Computed properties of La2Au4ZnGe (R-3m)

This crystal was modelled from La2Au4HgGe (R-3m; itself made from LaAu2Tl by substitution) by replacing Hg by Zn.

The geometry is from PBEsol (VASP, 500 eV cutoff) under symmetry constraints. Values from the machine-learned potential SevenNet-l3i5 follow a separate relaxation.

Computing times, on virtual CPUs of a shared server
Method | k-points | One run
PBEsol (VASP) | 8×8×8 | 2.4 min on 6 CPUs
SevenNet-l3i5 | n/a | under 1 s on 1 CPU
One run is the wall time to compute the 8-atom cell from scratch, at fixed geometry with those k-points, plus any analysis of its bands, orbitals and charges, which differs between methods.

A machine-learned potential finds that this structure, once disturbed, distorts and gains at least 51 meV per atom. The density of states is a broadened average over interpolated bands, and can be 20% or more from the value at the Fermi level itself. The k-mesh alone can make changes of about 3% in the density of states, so its trend here is hardly resolved.

Formation energy (eV/atom): PBEsol gives −0.562, SevenNet-l3i5 gives −0.618
Volume per atom (Å³): PBEsol gives 21.35, SevenNet-l3i5 gives 22.76
Density of states at E_F (states/eV per atom): PBEsol gives 0.44

It has no band gap in PBEsol. All-electron LDA in the program FLEUR has no result, as it didn't converge within the allowed steps.

At 0 K, SevenNet-l3i5 finds it unstable, with imaginary vibration at the zone centre (down to 29i cm⁻¹).

The crystal is trigonal, R-3m (No. 166, hexagonal axes), with a = 5.024 Å, c = 23.440 Å. Its sites are Ge 3b (0, 0, 1/2); La 6c (0, 0, 0.2452); Au 6c (0, 0, 0.1135), 6c (0, 0, 0.3749); Zn 3a (0, 0, 0).